MgHf5Ir6 (Immm)

The starting structure is a calculated one from the Alexandria database (agm006133848).

How was it computed?
We optimised the atoms and lattice with plane-wave r2SCAN in our DFT code, keeping the symmetry. We then ran the hybrid HSE06 (our DFT code) on the result. For comparison we relaxed it with PBEsol (our DFT code) and the machine-learned potential PET-OMat-S.

Computing times, on virtual CPUs of a shared AMD EPYC server
Method | k-points | One run
r2SCAN (our DFT code) | 7×7×7 | 81 s on 2 CPUs
r2SCAN (VASP) | 7×7×7 | not given
PBEsol (our DFT code) | 7×7×7 | 97 s on 1 CPU
OFR2 (VASP) | 7×7×7 | not given
HSE06 (our DFT code) | 7×7×7 | 88 s on 16 CPUs
HSEsol (our DFT code) | 7×7×7 | 90 s on 16 CPUs
PET-OMat-S | n/a | under 1 s on 1 CPU
One run is the wall time to compute the 12-atom cell from scratch, at fixed geometry with those k-points, plus any analysis of its bands, orbitals and charges, which differs between methods.

HSE06 tends to make a metal's bands too wide and its moments too large, so a GGA is often nearer to measurement. The density of states is a broadened average over interpolated bands, and can be 20% or more from the value at the Fermi level itself.

What does the calculation predict?
Property | r2SCAN | HSE06 | PBEsol | PET-OMat-S
Formation energy (eV/atom) | −0.943 | n/a | −0.831 | −0.899
Volume per atom (Å³) | 16.96 | n/a | 16.66 | 17.22
Bulk modulus (GPa) | n/a | n/a | 200 | 187
Density of states within 0.4 eV of E_F (states/eV per atom) | 0.52 | 0.38 | 0.57 | n/a
Shear modulus (GPa) | n/a | n/a | 80 | 67
Debye temperature from elasticity (K) | n/a | n/a | 281 | 260
Highest phonon at Γ (cm⁻¹) | n/a | n/a | 311 | 293

It has no band gap in r2SCAN, and the states at the Fermi level are mainly Hf d and Ir d. It has none in HSE06 or HSEsol either.

What is known of its stability?
At 0 K, PBEsol finds no imaginary vibration at the zone centre.

Where are the atoms?
data_MgHf5Ir6
_symmetry_space_group_name_H-M 'Immm'
_symmetry_Int_Tables_number 71
_cell_length_a 4.372
_cell_length_b 7.089
_cell_length_c 13.133
_cell_angle_alpha 90
_cell_angle_beta 90
_cell_angle_gamma 90
loop_
_atom_site_label
_atom_site_fract_x
_atom_site_fract_y
_atom_site_fract_z
Mg1 0 0 0
Hf1 0 0.5 0
Hf2 0 0 0.3318
Hf3 0.5 0 0.1599
Ir1 0 0.2458 0.5
Ir2 0 0.2511 0.1679